Crystal record: Na2BaSb3O9 (P-3m1)

Na2BaSb3O9 was built from Cs2BaSb3O9 (P-3m1; itself made from K2BaBi3O9 by substitution) by replacing Cs by Na.

How was it computed?
VASP relaxed the cell in PBEsol, with PBE PAW potentials (O, Na_pv, Sb, Ba_sv), a 520 eV cutoff, Gaussian smearing of 0.1 eV. A copy was also relaxed with the machine-learned potential SevenNet-l3i5.

Computing times, on virtual CPUs of a shared server
Method | k-points | One run
PBEsol (VASP) | 6×6×5 | 3.4 min on 2 CPUs
SevenNet-l3i5 | n/a | under 1 s on 1 CPU
One run is the wall time to compute the 15-atom cell from scratch, at fixed geometry with those k-points, plus any analysis of its bands, orbitals and charges, which differs between methods.

A machine-learned potential finds that this structure, once disturbed, distorts and gains at least 7 meV per atom. The density of states is a broadened average over interpolated bands, and can be 20% or more from the value at the Fermi level itself. The orbitals' densities at the program's own Fermi level add up to more than the PBEsol density of states. Two such values in three are over 10% too low, and some by half.

What does the calculation predict?
Property | PBEsol | SevenNet-l3i5
Formation energy (eV/atom) | −1.783 | −1.672
Volume per atom (Å³) | 13.19 | 13.58
Density of states within 0.4 eV of E_F (states/eV per atom) | 0.05 | n/a

It has no band gap in PBEsol, and the states at the Fermi level are mainly Sb s and O p.

What is known of its stability?
At 0 K, SevenNet-l3i5 finds it unstable, with imaginary vibration at the zone centre (down to 114i cm⁻¹).

Where are the atoms?
The crystal is trigonal (P-3m1). Its primitive cell in POSCAR format:
Na2BaSb3O9
1.0
0 2.8554 -4.9456
0 2.8554 4.9456
7.0056 0 0
O Sb Na Ba
9 3 2 1
Direct
0.6689 0.8345 0.3325
0.3311 0.1655 0.6675
0 0.5 0
0.8345 0.6689 0.6675
0.5 0 0
0.1655 0.3311 0.3325
0.8345 0.1655 0.6675
0.5 0.5 0
0.1655 0.8345 0.3325
0 0 0.5
0.6667 0.3333 0.8291
0.3333 0.6667 0.1709
0.6667 0.3333 0.3431
0.3333 0.6667 0.6569
0 0 0